CsRu2AsP (Cmcm)

This crystal was modelled from CsRu2As2 (I4/mmm) by replacing 50% of the As by P in an ordered pattern.

Method
r2SCAN: meta-GGA DFT (our DFT code), gave the structure
HSE06: hybrid DFT (our DFT code), relaxed for itself
PBEsol: plane-wave DFT (our DFT code), relaxed for itself

Computing times, on virtual CPUs of a shared AMD EPYC server
Method | k-points | One run
r2SCAN (our DFT code) | 6×6×6 | 1.9 min on 1 CPU
r2SCAN (VASP) | 6×6×6 | not given
PBEsol (our DFT code) | 6×6×6 | 71 s on 1 CPU
LAK (VASP) | 6×6×6 | not given
HSE06 (our DFT code) | 6×6×6 | 2.2 min on 8 CPUs
One run is the wall time to compute the 10-atom cell from scratch, at fixed geometry with those k-points, plus any analysis of its bands, orbitals and charges, which differs between methods.

The formation energy's elemental references include orthorhombic P. HSE06 tends to make a metal's bands too wide and its moments too large, so a GGA is often nearer to measurement. The density of states is a broadened average over interpolated bands, and can be 20% or more from the value at the Fermi level itself.

Properties
Property | Method and value
Formation energy (eV/atom) | r2SCAN gives −0.631, HSE06 gives −0.635, PBEsol gives −0.509
Volume per atom (Å³) | r2SCAN gives 23.84, HSE06 gives 23.80, PBEsol gives 22.91
Bulk modulus (GPa) | r2SCAN gives 51, HSE06 gives 49, PBEsol gives 45
Density of states within 0.4 eV of E_F (states/eV per atom) | r2SCAN gives 0.48, HSE06 gives 0.30, PBEsol gives 0.53
Shear modulus (GPa) | r2SCAN gives 29, PBEsol gives 28
Debye temperature from elasticity (K) | r2SCAN gives 250, PBEsol gives 242

It has no band gap in r2SCAN, and the states at the Fermi level are mainly Ru d. It has none in HSE06 either.

Stability
At 0 K, PBEsol finds no imaginary vibration at the zone centre. Its r2SCAN energy of mixing from CsRu2As2 and CsRu2P2 in the I4/mmm structure is −6 meV/atom.

Structure
The crystal is orthorhombic (Cmcm). Its primitive cell in fractional coordinates:
a, b, c = 5.79, 5.775, 7.692 Å; α, β, γ = 112.05°, 90°, 90°
P 0 0.3231 0.6463
P 0.5 0.1769 0.3537
As 0.5 0.8392 0.6785
As 0 0.6608 0.3215
Ru 0.75 0.4956 0.5
Ru 0.25 0.0044 0.5
Ru 0.75 0.0044 0.5
Ru 0.25 0.4956 0.5
Cs 0 0.9991 0.9982
Cs 0.5 0.5009 0.0018